Relaxed structures: Cu2HfAs2

One point defect at a time was put into Cu2HfAs2: Cu-on-Hf antisite; He interstitial; Li interstitial. The perfect cell has 30 atoms. Its lattice was held, and the atoms relaxed.

Cu2HfAs2 (P-3m1), relaxed in PBEsol:
{"group": "P-3m1", "cell": {"a": 3.903, "c": 6.262}, "sites": [["As", "2d", "1/3", "2/3", 0.2453], ["Cu", "2d", "1/3", "2/3", 0.6377], ["Hf", "1a", 0, 0, 0]]}

A neutral Cu-on-Hf antisite in Cu2HfAs2 (P-3m1), 30-atom cell, relaxed in r2SCAN:
{"group": "P-31m", "cell": {"a": 6.795, "c": 12.701}, "sites": [["As", "6k", 0, 0.3245, 0.8823], ["As", "6k", 0, 0.334, 0.3783], ["Cu", "1a", 0, 0, 0], ["Cu", "6k", 0, 0.3317, 0.6893], ["Cu", "6k", 0, 0.3447, 0.1841], ["Hf", "1b", 0, 0, 0.5], ["Hf", "2c", "1/3", "2/3", 0], ["Hf", "2d", "1/3", "2/3", 0.5]]}

A neutral Cu-on-Hf antisite in Cu2HfAs2 (P-3m1), 30-atom cell, relaxed in PBEsol:
{"group": "P-31m", "cell": {"a": 6.761, "c": 12.524}, "sites": [["As", "6k", 0, 0.3192, 0.8831], ["As", "6k", 0, 0.3343, 0.3773], ["Cu", "1a", 0, 0, 0], ["Cu", "6k", 0, 0.3313, 0.6873], ["Cu", "6k", 0, 0.3491, 0.1822], ["Hf", "1b", 0, 0, 0.5], ["Hf", "2c", "1/3", "2/3", 0], ["Hf", "2d", "1/3", "2/3", 0.5]]}

A neutral He interstitial in Cu2HfAs2 (P-3m1), 30-atom cell, relaxed in r2SCAN:
{"group": "P-31m", "cell": {"a": 6.795, "c": 12.701}, "sites": [["As", "6k", 0, 0.3294, 0.1289], ["As", "6k", 0, 0.3342, 0.628], ["Cu", "6k", 0, 0.3327, 0.4339], ["Cu", "6k", 0, 0.344, 0.932], ["He", "1a", 0, 0, 0], ["Hf", "2e", 0, 0, 0.2528], ["Hf", "4h", "1/3", "2/3", 0.2498]]}

A neutral He interstitial in Cu2HfAs2 (P-3m1), 30-atom cell, relaxed in PBEsol:
{"group": "P-31m", "cell": {"a": 6.761, "c": 12.524}, "sites": [["As", "6k", 0, 0.3287, 0.1277], ["As", "6k", 0, 0.3345, 0.627], ["Cu", "6k", 0, 0.3324, 0.431], ["Cu", "6k", 0, 0.3437, 0.929], ["He", "1a", 0, 0, 0], ["Hf", "2e", 0, 0, 0.2528], ["Hf", "4h", "1/3", "2/3", 0.2497]]}

A neutral Li interstitial in Cu2HfAs2 (P-3m1), 30-atom cell, relaxed in r2SCAN:
{"group": "P-31m", "cell": {"a": 6.795, "c": 12.701}, "sites": [["As", "6k", 0, 0.3266, 0.1291], ["As", "6k", 0, 0.3351, 0.6274], ["Cu", "6k", 0, 0.3321, 0.4332], ["Cu", "6k", 0, 0.3478, 0.9323], ["Hf", "2e", 0, 0, 0.256], ["Hf", "4h", "1/3", "2/3", 0.2507], ["Li", "1a", 0, 0, 0]]}

A neutral Li interstitial in Cu2HfAs2 (P-3m1), 30-atom cell, relaxed in PBEsol:
{"group": "P-31m", "cell": {"a": 6.761, "c": 12.524}, "sites": [["As", "6k", 0, 0.3269, 0.1284], ["As", "6k", 0, 0.3352, 0.6261], ["Cu", "6k", 0, 0.3319, 0.4302], ["Cu", "6k", 0, 0.3466, 0.9298], ["Hf", "2e", 0, 0, 0.2554], ["Hf", "4h", "1/3", "2/3", 0.2509], ["Li", "1a", 0, 0, 0]]}
